Monoclinic Be2Si2PSb3 from first principles

This crystal was built from Be2Si2PAs3 (C2) by replacing As by Sb.

HSE06: hybrid DFT (our DFT code), gave the structure
r2SCAN: meta-GGA DFT (our DFT code), relaxed for itself
PET-OMat-S: machine-learned potential, relaxed for itself
r2SCAN+D4: meta-GGA DFT (VASP), relaxed for itself

Computing times, on virtual CPUs of a shared AMD EPYC server
Method | k-points | One run
HSE06 (our DFT code) | 5×5×5 | 1.7 min on 2 CPUs
HSE06 (VASP) | 3×3×3 | not given
r2SCAN (our DFT code) | 5×5×5 | 64 s on 1 CPU
r2SCAN+D4 (VASP) | 5×5×5 | not given
r2SCAN-L (VASP) | 5×5×5 | not given
HSE12s (VASP) | 3×3×3 | not given
PET-OMat-S | n/a | under 1 s on 1 CPU
One run is the wall time to compute the 8-atom cell from scratch, at fixed geometry with those k-points, plus any analysis of its bands, orbitals and charges, which differs between methods. Semilocal runs correct the energies, forces and stresses of HSE06 (VASP) for a coarse k-mesh, and a single run's time leaves them out.

Spin-orbit coupling is left out of the properties listed below, though the crystal holds Sb. The formation energy's elemental references include orthorhombic P.

The crystal is monoclinic, C2 (No. 5), with a = 12.498 Å, b = 5.629 Å, c = 5.616 Å, β = 116.4°. Its sites are Be 4c (0.3839, 0.485, 0.158); Si 4c (0.3813, 0.030, 0.611); P 2b (0, 0.772, 1/2); Sb 2a (0, 0.243, 0), 4c (0.2505, 0.758, 0.226). Be has 1 P at 2.18 and 3 Sb at 2.42 to 2.48 Å; Si has 1 P at 2.30 and 3 Sb at 2.56 to 2.59 Å.

At 0 K, PBEsol in our DFT code finds no imaginary vibration at the zone centre.

Property | HSE06 | r2SCAN | PET-OMat-S | r2SCAN+D4
Band gap (eV) | 1.07 | 0.76 | n/a | 0.74
Formation energy (eV/atom) | −0.070 | −0.054 | −0.007 | −0.048
Volume per atom (Å³) | 22.13 | 22.34 | 22.71 | 22.16
Bulk modulus (GPa) | n/a | n/a | 65 | n/a
Harmonic-mean electron mass (m_e) | n/a | 0.378 | n/a | 0.381
Harmonic-mean hole mass (m_e) | n/a | 0.22 | n/a | 0.22
Shear modulus (GPa) | n/a | n/a | 44 | n/a

In HSE06 the gap is indirect; the valence edge is mainly Sb p. PBEsol in our DFT code disagrees on the band gap, giving 0.44 eV.